Relaxed structures: In3PAsSb

In In3PAsSb, every In atom was replaced by Al or Ga. Each began in the structure of In3PAsSb, and the atoms and the lattice relaxed within its symmetry.

Al3PAsSb (Cm), relaxed in PBEsol (VASP):
{"group": "Cm", "cell": {"a": 13.52, "b": 4.079, "c": 5.761, "beta": 115.21}, "sites": [["Al", "2a", 0.0093, 0, 0.9858], ["Al", "2a", 0.1529, 0.5, 0.6453], ["Al", "2a", 0.3378, 0, 0.3697], ["As", "2a", 0.1639, 0, 0.4139], ["P", "2a", 0.0022, 0.5, 0.7544], ["Sb", "2a", 0.3338, 0.5, 0.0809]]}

Ga3PAsSb (Cm), relaxed in PBEsol (VASP):
{"group": "Cm", "cell": {"a": 13.434, "b": 4.056, "c": 5.726, "beta": 115.2}, "sites": [["As", "2a", 0.1643, 0, 0.4138], ["Ga", "2a", 0.0085, 0, 0.9857], ["Ga", "2a", 0.1533, 0.5, 0.6468], ["Ga", "2a", 0.3382, 0, 0.3683], ["P", "2a", 0.0019, 0.5, 0.7531], ["Sb", "2a", 0.3337, 0.5, 0.0822]]}

Ga3PAsSb (Cm), held on the lattice of In3PAsSb, relaxed in PBEsol (VASP):
{"group": "Cm", "cell": {"a": 14.45, "b": 4.354, "c": 6.157, "beta": 115.2}, "sites": [["As", "2a", 0.1648, 0, 0.4136], ["Ga", "2a", 0.0079, 0, 0.9878], ["Ga", "2a", 0.1534, 0.5, 0.6483], ["Ga", "2a", 0.3387, 0, 0.3658], ["P", "2a", 0.0015, 0.5, 0.749], ["Sb", "2a", 0.3336, 0.5, 0.0855]]}
